Relaxed structures: TiTaSi4

Films of TiTaSi4 with (110) faces were cut to different thicknesses. Each has the bulk's composition, and bare surfaces. Indices refer to the conventional cell of the ordered crystal (F222). The in-plane lattice was held at the bulk's, and all atoms relaxed.

The (110) surface of TiTaSi4 (F222), 4.1 Å film, relaxed in r2SCAN (VASP):
12
Lattice="4.7905 0 0 0 8.5887 0 0 0 16.3994" pbc="T T F"
Si 2.985 3.667 7.042
Si 2.986 7.069 7.044
Si 0.59 2.683 7.099
Si 0.591 8.053 7.097
Ti 0.59 5.368 7.315
Ta 2.985 1.073 7.44
Ta 2.985 5.368 8.96
Ti 0.59 1.073 9.085
Si 0.59 3.759 9.303
Si 0.59 6.978 9.3
Si 2.985 2.775 9.355
Si 2.985 7.962 9.357
